Relaxed structures: MgCr5S8

One point defect at a time was put into MgCr5S8: Cr vacancy (6-fold site); Mg interstitial. The perfect cell has 28 atoms. Its lattice was held, and the atoms relaxed.

MgCr5S8 (I-4m2), spin-polarized, relaxed in PBEsol:
{"group": "I-4m2", "cell": {"a": 7.065, "c": 9.991}, "sites": [["Cr", "2c", 0, 0.5, 0.25], ["Cr", "8i", 0, 0.2501, 0.625], ["Mg", "2a", 0, 0, 0], ["S", "8i", 0, 0.2307, 0.3847], ["S", "8i", 0, 0.2769, 0.8616]]}

MgCr5S8 (I-4m2), spin-polarized, relaxed in r2SCAN:
{"group": "I-4m2", "cell": {"a": 7.163, "c": 10.13}, "sites": [["Cr", "2c", 0, 0.5, 0.25], ["Cr", "8i", 0, 0.2507, 0.6253], ["Mg", "2a", 0, 0, 0], ["S", "8i", 0, 0.2294, 0.3848], ["S", "8i", 0, 0.2748, 0.8625]]}

A neutral Cr vacancy (6-fold site) in MgCr5S8 (I-4m2), 28-atom cell, spin-polarized, relaxed in PBEsol:
27
Lattice="4.9954 0 4.9954 4.9954 0 -4.9954 0 9.9908 0" pbc="T T T"
Cr 3.77 6.222 -3.711
S 3.614 8.595 -3.586
S 6.4 3.575 -1.404
S 1.409 8.595 -1.382
Cr 6.244 1.305 -1.304
S 3.654 6.344 -1.341
S 3.815 1.155 -1.18
Cr 1.284 6.222 -1.225
Cr 3.767 8.725 -1.228
S 6.174 8.837 -1.12
Mg 0.006 9.961 0.006
Mg 5.067 4.886 0.071
S 8.64 3.877 1.13
S 1.124 6.367 1.124
S 6.157 1.158 1.162
Cr 3.692 1.305 1.248
S 3.876 8.837 1.179
Cr 6.266 8.743 1.271
S 1.423 1.219 1.423
S 3.591 3.575 1.405
S 6.399 6.406 1.404
Cr 7.479 2.553 2.484
Cr 2.484 7.479 2.484
S 3.611 1.392 3.611
S 6.125 3.877 3.644
Cr 3.722 3.739 3.722
S 3.853 6.171 3.853

A neutral Cr vacancy (6-fold site) in MgCr5S8 (I-4m2), 28-atom cell, spin-polarized, relaxed in r2SCAN:
27
Lattice="5.0652 0 5.0652 5.0652 0 -5.0652 0 10.1305 0" pbc="T T T"
Cr 3.803 6.319 -3.777
S 3.668 8.731 -3.655
S 6.493 3.629 -1.356
S 3.695 6.432 -1.37
S 1.41 8.731 -1.397
Cr 6.343 1.316 -1.318
Cr 1.288 6.319 -1.263
Cr 3.806 8.84 -1.259
S 3.873 1.154 -1.193
S 6.254 8.958 -1.152
Mg 5.11 4.988 0.045
Mg 0.025 10.111 0.025
S 1.136 6.432 1.136
S 6.251 1.158 1.186
S 8.783 3.936 1.171
S 3.913 8.958 1.188
Cr 3.747 1.316 1.278
Cr 6.354 8.856 1.289
S 1.426 1.275 1.426
S 3.709 3.629 1.427
S 6.466 6.483 1.401
Cr 7.586 2.59 2.521
Cr 2.505 7.57 2.505
S 3.677 1.39 3.677
S 6.236 3.936 3.717
Cr 3.774 3.779 3.774
S 3.904 6.255 3.904

A neutral Mg interstitial in MgCr5S8 (I-4m2), 28-atom cell, spin-polarized, relaxed in PBEsol:
29
Lattice="4.9954 0 4.9954 4.9954 0 -4.9954 0 9.9908 0" pbc="T T T"
S 6.098 5.99 -3.873
Cr 6.201 3.614 -3.755
S 6.278 1.149 -3.6
Mg 6.217 8.467 -3.642
S 6.315 3.475 -1.385
S 3.547 6.261 -1.414
S 8.54 1.09 -1.334
Cr 8.678 3.64 -1.28
Cr 8.62 8.543 -1.251
Cr 3.682 8.614 -1.257
Cr 6.137 1.129 -1.191
S 8.792 6.1 -1.174
S 3.737 1.031 -1.138
S 6.152 8.726 -1.129
Mg 4.929 4.893 -0.013
S 8.835 3.765 1.073
S 6.088 1.038 1.21
Cr 8.711 6.122 1.202
S 8.631 8.541 1.231
Cr 3.679 1.114 1.27
Cr 6.199 8.61 1.261
S 3.768 8.709 1.252
S 3.568 3.457 1.364
S 6.335 6.254 1.379
Cr 7.545 2.46 2.398
Cr 6.168 6.076 3.747
S 6.166 8.528 3.704
S 6.105 3.675 3.81
Mg 5.922 0.986 4.013

A neutral Mg interstitial in MgCr5S8 (I-4m2), 28-atom cell, spin-polarized, relaxed in r2SCAN:
29
Lattice="5.0652 0 5.0652 5.0652 0 -5.0652 0 10.1305 0" pbc="T T T"
S 6.181 6.099 -3.926
Cr 6.287 3.681 -3.801
S 6.37 1.168 -3.676
Mg 6.298 8.585 -3.697
S 8.684 1.118 -1.357
S 6.388 3.535 -1.391
S 3.603 6.327 -1.418
Cr 8.795 3.702 -1.296
Cr 3.739 8.721 -1.268
Cr 8.748 8.664 -1.266
Cr 6.227 1.145 -1.212
S 8.916 6.186 -1.186
S 6.247 8.849 -1.176
S 3.792 1.032 -1.149
Mg 4.996 4.963 -0.01
S 8.962 3.819 1.089
S 6.168 1.036 1.223
Cr 8.83 6.2 1.224
S 8.767 8.646 1.25
Cr 3.732 1.136 1.284
Cr 6.278 8.719 1.27
S 3.79 8.836 1.278
S 3.624 3.524 1.375
S 6.408 6.327 1.391
Cr 7.654 2.484 2.429
Cr 6.253 6.155 3.802
S 6.253 8.668 3.774
S 6.184 3.717 3.873
Mg 6.005 1.003 4.069
